Relaxed structures: Ba2Ti6O13

In Ba2Ti6O13, one Ba atom in 4 was replaced by Rb or Y. All runs used one cell of 42 atoms, in which the atoms and the lattice relaxed.

Ba2Ti6O13 (C2/m), relaxed in r2SCAN+D3(BJ)-ATM:
{"group": "C2/m", "cell": {"a": 14.927, "b": 3.94, "c": 9.069, "beta": 97.87}, "sites": [["Ba", "4i", 0.0517, 0.5, 0.7802], ["O", "2a", 0, 0, 0], ["O", "4i", 0.0712, 0, 0.3033], ["O", "4i", 0.1246, 0.5, 0.1136], ["O", "4i", 0.1306, 0, 0.6233], ["O", "4i", 0.1741, 0, 0.9212], ["O", "4i", 0.1988, 0.5, 0.4311], ["O", "4i", 0.2416, 0, 0.2466], ["Ti", "4i", 0.122, 0, 0.1012], ["Ti", "4i", 0.1686, 0, 0.4453], ["Ti", "4i", 0.2487, 0, 0.7776]]}

Ba2Ti6O13 (C2/m), relaxed in HSEsol:
{"group": "C2/m", "cell": {"a": 14.853, "b": 3.897, "c": 8.98, "beta": 97.79}, "sites": [["Ba", "4i", 0.0518, 0.5, 0.784], ["O", "2a", 0, 0, 0], ["O", "4i", 0.0721, 0, 0.3033], ["O", "4i", 0.1232, 0.5, 0.1124], ["O", "4i", 0.1307, 0, 0.6241], ["O", "4i", 0.1744, 0, 0.9223], ["O", "4i", 0.1997, 0.5, 0.4305], ["O", "4i", 0.2414, 0, 0.2482], ["Ti", "4i", 0.1227, 0, 0.1033], ["Ti", "4i", 0.1687, 0, 0.4469], ["Ti", "4i", 0.2498, 0, 0.7796]]}

Rb substituting for Ba in Ba2Ti6O13 (C2/m), 1 in 4, relaxed in r2SCAN:
42
Lattice="-7.5829 -1.9612 0.0122 -0.0002 -7.8443 0 -1.3101 3.9221 9.0041" pbc="T T T"
O -2.734 -7.888 0.713
O -2.733 -3.879 0.715
Ti -5.927 -5.889 0.884
Ti -5.922 -1.955 0.886
O -5.745 -7.844 1.079
O -5.732 -3.923 1.07
Ti -3.975 -7.841 2.028
Ti -3.977 -3.926 2.031
Ba -1.039 -1.961 1.992
Rb -1.046 -5.883 2.11
O -4.267 -5.885 2.189
O -4.288 -1.96 2.185
O -6.851 -5.814 2.719
O -6.859 -2.031 2.719
O -2.53 -3.829 3.407
O -2.541 -0.091 3.408
O -5.1 -3.924 3.897
O -5.128 0.001 3.89
Ti -5.604 -5.88 4.003
Ti -5.614 -1.964 4.002
Ti -3.318 -3.914 5.016
Ti -3.326 -0.007 5.019
O -3.773 -5.884 5.132
O -3.802 -1.961 5.162
O -6.402 -5.874 5.609
O -6.418 -1.971 5.606
O -2.024 -3.915 6.282
O -2.031 -0.007 6.28
O -4.642 -3.925 6.803
O -4.652 0.003 6.801
Ba -7.839 -3.922 6.986
Ti -4.849 -1.961 7.029
Ba -7.841 -0.001 6.963
Ti -4.846 1.961 7.032
O -3.07 -1.962 7.993
O -3.075 1.962 7.989
Ti -3.043 -3.911 8.104
Ti -3.05 -0.011 8.105
O -6.172 -1.966 8.286
O -6.17 1.965 8.282
O -8.848 -1.925 8.974
O -8.848 1.924 8.976

Rb substituting for Ba in Ba2Ti6O13 (C2/m), 1 in 4, relaxed in PBEsol:
42
Lattice="-7.5111 -1.9563 0.0071 -0.0001 -7.8249 -0.0001 -1.2918 3.9125 8.9619" pbc="T T T"
O -2.72 -7.873 0.696
O -2.72 -3.865 0.697
Ti -5.867 -5.873 0.896
Ti -5.861 -1.951 0.895
O -5.704 -3.913 1.047
O -5.715 -7.824 1.057
Ti -3.949 -7.822 2.018
Ti -3.951 -3.916 2.021
Ba -1.038 -1.956 1.957
Rb -1.043 -5.869 2.091
O -4.214 -5.87 2.19
O -4.239 -1.955 2.188
O -6.799 -5.795 2.704
O -6.809 -2.031 2.704
O -2.495 -3.815 3.376
O -2.506 -0.095 3.379
O -5.061 -3.914 3.879
O -5.092 0.001 3.872
Ti -5.55 -5.866 3.988
Ti -5.56 -1.96 3.985
Ti -3.274 -3.904 4.987
Ti -3.282 -0.008 4.992
O -3.723 -5.869 5.099
O -3.752 -1.956 5.128
O -6.344 -5.86 5.597
O -6.358 -1.965 5.595
O -1.976 -3.907 6.247
O -1.983 -0.006 6.246
O -4.6 -3.913 6.76
O -4.607 0.001 6.759
Ba -7.758 -3.912 6.987
Ti -4.799 -1.957 6.982
Ba -7.757 0 6.966
Ti -4.793 1.957 6.986
O -3.022 -1.957 7.933
O -3.018 1.957 7.933
Ti -2.998 -3.905 8.057
Ti -3.004 -0.008 8.059
O -6.096 -1.96 8.256
O -6.094 1.96 8.252
O -8.768 -1.922 8.927
O -8.768 1.922 8.928

Rb substituting for Ba in Ba2Ti6O13 (C2/m), 1 in 4, relaxed in r2SCAN+D3(BJ)-ATM:
42
Lattice="-7.5578 -1.9578 0.0108 -0.0001 -7.8308 0 -1.3041 3.9154 8.9821" pbc="T T T"
O -2.73 -7.875 0.709
O -2.729 -3.872 0.71
Ti -5.914 -5.879 0.886
Ti -5.908 -1.952 0.887
O -5.719 -7.83 1.059
O -5.706 -3.916 1.05
Ti -3.958 -7.826 2.027
Ti -3.961 -3.921 2.029
Ba -1.044 -1.958 1.987
Rb -1.048 -5.873 2.103
O -4.249 -5.875 2.189
O -4.27 -1.956 2.186
O -6.833 -5.804 2.708
O -6.842 -2.028 2.708
O -2.515 -3.825 3.397
O -2.526 -0.089 3.398
O -5.086 -3.917 3.886
O -5.115 0.001 3.879
Ti -5.587 -5.87 3.994
Ti -5.596 -1.961 3.993
Ti -3.303 -3.908 5.006
Ti -3.31 -0.007 5.01
O -3.757 -5.874 5.116
O -3.786 -1.957 5.146
O -6.387 -5.864 5.596
O -6.401 -1.967 5.594
O -2.007 -3.909 6.266
O -2.013 -0.007 6.264
O -4.628 -3.918 6.78
O -4.636 0.002 6.778
Ba -7.809 -0.001 6.948
Ba -7.807 -3.915 6.973
Ti -4.834 -1.959 7.012
Ti -4.83 1.958 7.015
O -3.055 -1.959 7.972
O -3.058 1.959 7.969
Ti -3.029 -3.905 8.082
Ti -3.036 -0.01 8.083
O -6.149 -1.961 8.269
O -6.147 1.961 8.265
O -8.823 -1.923 8.957
O -8.823 1.922 8.959

Rb substituting for Ba in Ba2Ti6O13 (C2/m), 1 in 4, relaxed in HSEsol:
42
Lattice="-7.5029 -1.9404 0.0079 0.0003 -7.7629 0.0005 -1.2915 3.881 8.9028" pbc="T T T"
O -2.709 -7.789 0.697
O -2.705 -3.855 0.701
Ti -5.861 -5.824 0.867
Ti -5.868 -1.938 0.885
O -5.717 -7.762 1.069
O -5.686 -3.882 1.076
Ba -1.029 -1.94 1.934
Ti -3.941 -7.763 1.991
Ti -3.936 -3.882 1.999
Rb -1.031 -5.823 2.089
O -4.237 -5.824 2.175
O -4.24 -1.939 2.155
O -6.786 -5.751 2.693
O -6.781 -2.011 2.688
O -2.501 -3.786 3.365
O -2.515 -0.094 3.36
O -5.067 0 3.844
Ti -5.544 -5.818 3.945
O -5.038 -3.882 3.855
Ti -5.558 -1.945 3.978
Ti -3.288 -0.004 4.95
Ti -3.278 -3.878 4.952
O -3.731 -5.823 5.06
O -3.765 -1.94 5.117
O -6.325 -5.814 5.549
O -6.355 -1.948 5.548
O -1.999 -3.868 6.213
O -2.01 -0.014 6.207
O -4.584 -3.91 6.717
O -4.594 0.028 6.713
Ba -7.731 -3.871 6.91
Ba -7.763 -0.009 6.896
Ti -4.807 1.938 6.941
Ti -4.746 -1.939 6.981
O -2.937 -1.943 7.937
O -3.102 1.942 7.875
Ti -3.011 -3.831 7.992
Ti -3.019 -0.05 7.992
O -6.094 -1.944 8.211
O -6.099 1.943 8.187
O -8.741 -1.869 8.862
O -8.741 1.867 8.869

Rb substituting for Ba in Ba2Ti6O13 (C2/m), 1 in 4, relaxed in HSE06:
42
Lattice="-7.5869 -1.9526 0.0219 0.0013 -7.8156 0.0012 -1.3228 3.9066 8.9789" pbc="T T T"
O -2.727 -7.837 0.724
O -2.725 -3.886 0.728
Ti -5.928 -5.862 0.867
Ti -5.934 -1.953 0.89
O -5.758 -7.814 1.083
O -5.722 -3.909 1.087
Ti -3.979 -7.817 2.013
Ti -3.973 -3.907 2.023
Ba -1.034 -1.954 1.973
Rb -1.034 -5.863 2.147
O -4.287 -5.864 2.188
O -4.285 -1.952 2.16
O -6.851 -5.785 2.725
O -6.843 -2.029 2.715
O -2.54 -3.808 3.416
O -2.556 -0.097 3.409
O -5.093 -3.907 3.895
O -5.125 -0.001 3.882
Ti -5.605 -5.856 3.98
Ti -5.626 -1.958 4.02
Ti -3.329 -3.905 5.005
Ti -3.341 -0.003 5
O -3.784 -5.863 5.112
O -3.828 -1.953 5.178
O -6.397 -5.85 5.588
O -6.447 -1.961 5.581
O -2.046 -3.893 6.275
O -2.062 -0.016 6.269
O -4.641 -3.94 6.796
O -4.662 0.033 6.789
Ba -7.874 -0.01 6.942
Ba -7.838 -3.895 6.953
Ti -4.885 1.949 7.009
Ti -4.813 -1.95 7.057
O -2.994 -1.96 8.022
O -3.184 1.957 7.951
Ti -3.066 -3.854 8.077
Ti -3.083 -0.055 8.074
O -6.196 1.957 8.246
O -6.188 -1.958 8.274
O -8.849 -1.878 8.956
O -8.851 1.872 8.963

Y substituting for Ba in Ba2Ti6O13 (C2/m), 1 in 4, relaxed in r2SCAN (doubtful: the result may have an error that comes from the set-up or the analysis):
42
Lattice="-7.3571 -1.9649 0.1356 0.0071 -7.8868 0.0006 -1.4227 3.9438 9.0923" pbc="T T T"
O -7.328 -9.592 0.145
O -7.361 -6.168 0.191
O -2.48 -7.718 0.939
O -2.548 -4.079 0.906
Ti -5.582 -5.887 0.977
Ti -5.585 -2.004 0.959
O -5.532 -7.89 1.108
O -5.732 -3.933 1.074
Y -0.63 -5.936 1.381
Ti -3.939 -3.975 2.119
Ba -1.042 -1.996 2.1
Ti -3.852 -7.826 2.159
O -4.105 -1.947 2.314
O -4.143 -5.92 2.403
O -6.823 -6.142 2.785
O -6.812 -1.751 2.759
O -2.464 -3.9 3.585
O -2.41 -0.04 3.603
O -5.143 -3.935 3.943
O -5.028 0.003 4.004
Ti -5.58 -5.951 4.108
Ti -5.566 -1.93 4.081
Ti -3.332 -3.94 5.102
Ti -3.29 0.002 5.134
O -3.77 -5.912 5.275
O -3.78 -1.968 5.263
O -6.387 -5.923 5.688
O -6.394 -1.95 5.658
O -2.119 -3.954 6.462
O -2.081 0.02 6.488
O -4.748 -3.926 6.948
O -4.702 -0.01 6.942
Ti -4.837 -1.973 7.091
Ba -7.702 0.022 7.117
Ti -4.779 1.981 7.123
Ba -7.71 -3.947 7.151
Ti -3.151 -3.968 8.217
O -3.204 -1.965 8.165
Ti -3.145 0.035 8.248
O -3.077 1.973 8.291
O -6.155 -1.94 8.403
O -6.104 1.946 8.429

Y substituting for Ba in Ba2Ti6O13 (C2/m), 1 in 4, relaxed in PBEsol (doubtful: the result may have an error that comes from the set-up or the analysis):
42
Lattice="-7.2954 -1.9566 0.1292 0.007 -7.8534 -0.0005 -1.4039 3.9283 9.0524" pbc="T T T"
O -7.264 -9.569 0.13
O -0.005 -4.166 0.055
O -2.463 -7.688 0.923
O -2.538 -4.057 0.893
Ti -5.541 -5.864 0.979
Ti -5.531 -1.99 0.966
O -5.511 -7.853 1.094
O -5.679 -3.921 1.072
Y -0.623 -5.915 1.353
Ti -3.902 -3.948 2.124
Ba -1.037 -1.986 2.059
Ti -3.825 -7.804 2.152
O -4.04 -1.943 2.31
O -4.101 -5.89 2.399
O -6.76 -1.746 2.736
O -6.781 -6.117 2.764
O -2.441 -3.871 3.559
O -2.379 -0.047 3.575
O -5.113 -3.916 3.93
O -4.995 0.002 3.981
Ti -5.532 -5.922 4.08
Ti -5.522 -1.927 4.068
Ti -3.3 -3.922 5.086
Ti -3.255 0.004 5.105
O -3.72 -5.888 5.237
O -3.74 -1.957 5.234
O -6.35 -1.941 5.642
O -6.33 -5.9 5.67
O -2.074 -3.931 6.43
O -2.045 0.016 6.459
O -4.708 -3.914 6.903
O -4.679 -0.004 6.898
Ba -7.628 -3.929 7.135
Ti -4.786 -1.959 7.053
Ba -7.628 0.022 7.112
Ti -4.738 1.969 7.071
O -3.147 -1.957 8.137
Ti -3.117 -3.944 8.173
Ti -3.12 0.028 8.198
O -3.051 1.968 8.24
O -6.091 -1.934 8.371
O -6.04 1.942 8.393

Y substituting for Ba in Ba2Ti6O13 (C2/m), 1 in 4, relaxed in r2SCAN+D3(BJ)-ATM (doubtful: the result may have an error that comes from the set-up or the analysis):
42
Lattice="-7.3323 -1.9612 0.1296 0.006 -7.8675 0.0015 -1.4101 3.933 9.0697" pbc="T T T"
O -7.303 -9.567 0.136
O -7.335 -6.157 0.181
O -2.472 -7.691 0.93
O -2.538 -4.081 0.896
Ti -5.565 -5.874 0.981
Ti -5.573 -2.001 0.961
O -5.516 -7.872 1.106
O -5.726 -3.924 1.074
Y -0.643 -5.918 1.385
Ti -3.926 -3.968 2.108
Ba -1.04 -1.99 2.099
Ti -3.837 -7.805 2.152
O -4.09 -1.944 2.311
O -4.127 -5.906 2.407
O -6.795 -1.747 2.747
O -6.806 -6.129 2.773
O -2.441 -3.9 3.568
O -2.388 -0.037 3.588
O -5.126 -3.927 3.93
O -5.01 0.002 3.991
Ti -5.563 -5.937 4.098
Ti -5.548 -1.926 4.068
Ti -3.314 -3.933 5.081
Ti -3.27 0.001 5.116
O -3.76 -1.965 5.245
O -3.753 -5.899 5.261
O -6.376 -1.946 5.645
O -6.37 -5.909 5.677
O -2.102 -3.948 6.444
O -2.062 0.022 6.47
O -4.728 -3.917 6.917
O -4.676 -0.012 6.911
Ba -7.682 -3.939 7.132
Ti -4.82 -1.971 7.069
Ba -7.67 0.021 7.098
Ti -4.758 1.976 7.103
O -3.181 -1.962 8.135
Ti -3.13 -3.96 8.188
Ti -3.121 0.034 8.221
O -3.054 1.967 8.274
O -6.119 -1.935 8.386
O -6.068 1.937 8.414

Y substituting for Ba in Ba2Ti6O13 (C2/m), 1 in 4, relaxed in HSE06 (doubtful: the result may have an error that comes from the set-up or the analysis):
42
Lattice="-7.3552 -1.9491 0.1511 0.0181 -7.8638 0.0083 -1.4456 3.9254 9.0637" pbc="T T T"
O -7.311 -9.507 0.168
O -7.351 -6.185 0.196
O -2.53 -4.053 0.91
Ti -5.599 -2.004 0.949
O -2.465 -7.712 0.966
Ti -5.557 -5.841 0.999
O -5.762 -3.9 1.047
O -5.475 -7.863 1.141
Y -0.604 -5.914 1.386
Ti -3.967 -3.976 2.093
Ba -1.058 -2.002 2.125
Ti -3.827 -7.788 2.178
O -4.141 -1.925 2.299
O -4.105 -5.921 2.399
O -6.787 -6.101 2.78
O -6.818 -1.745 2.771
O -2.455 -3.883 3.597
O -2.447 -0.066 3.615
O -5.126 -3.925 3.929
O -5.04 0.006 4.01
Ti -5.576 -5.932 4.13
Ti -5.569 -1.915 4.067
Ti -3.333 -3.925 5.078
Ti -3.311 -0.008 5.15
O -3.792 -5.892 5.274
O -3.8 -1.966 5.251
O -6.392 -1.938 5.637
O -6.406 -5.899 5.667
O -2.148 -3.955 6.455
O -2.09 0.026 6.465
O -4.678 -0.021 6.948
O -4.781 -3.898 6.956
Ti -4.865 -1.981 7.079
Ba -7.703 0.033 7.091
Ti -4.765 1.995 7.138
Ba -7.731 -3.934 7.163
O -3.27 -1.961 8.131
Ti -3.182 -3.982 8.194
Ti -3.148 0.048 8.253
O -3.06 1.95 8.297
O -6.181 -1.923 8.376
O -6.13 1.94 8.415
